Relaxed structures: CoNiSi2

Biaxial strain was applied to CoNiSi2 in the (001) plane. Positive strain is tensile. Indices refer to the conventional cell of the ordered crystal (Pmn21). The atoms and the rest of the lattice relaxed, so that the only stress is the imposed one.

CoNiSi2 (Pmn21), -1% biaxial strain in the (001) plane, relaxed in PBEsol (VASP):
{"group": "Pmn2_1", "cell": {"a": 3.091, "b": 5.128, "c": 5.784}, "sites": [["Co", "2a", 0, 0.2552, 0.694], ["Ni", "2a", 0, 0.757, 0.8072], ["Si", "2a", 0, 0.4379, 0.0704], ["Si", "2a", 0, 0.9316, 0.4284]]}

CoNiSi2 (Pmn21), +1% biaxial strain in the (001) plane, relaxed in PBEsol (VASP):
{"group": "Pmn2_1", "cell": {"a": 3.154, "b": 5.232, "c": 5.68}, "sites": [["Co", "2a", 0, 0.2555, 0.6926], ["Ni", "2a", 0, 0.7574, 0.8089], ["Si", "2a", 0, 0.4371, 0.0733], ["Si", "2a", 0, 0.9314, 0.4253]]}

CoNiSi2 (Pmn21), +2% biaxial strain in the (001) plane, relaxed in PBEsol (VASP) (doubtful):
{"group": "Pmn2_1", "cell": {"a": 3.185, "b": 5.283, "c": 5.63}, "sites": [["Co", "2a", 0, 0.2555, 0.6919], ["Ni", "2a", 0, 0.7575, 0.8097], ["Si", "2a", 0, 0.4368, 0.0747], ["Si", "2a", 0, 0.9314, 0.4237]]}

CoNiSi2 (Pmn21), +2% biaxial strain in the (001) plane, other dimensions held, relaxed in PBEsol (VASP):
{"group": "Pmn2_1", "cell": {"a": 3.185, "b": 5.283, "c": 5.731}, "sites": [["Co", "2a", 0, 0.2546, 0.6934], ["Ni", "2a", 0, 0.7566, 0.8081], ["Si", "2a", 0, 0.4381, 0.0731], ["Si", "2a", 0, 0.9322, 0.4253]]}
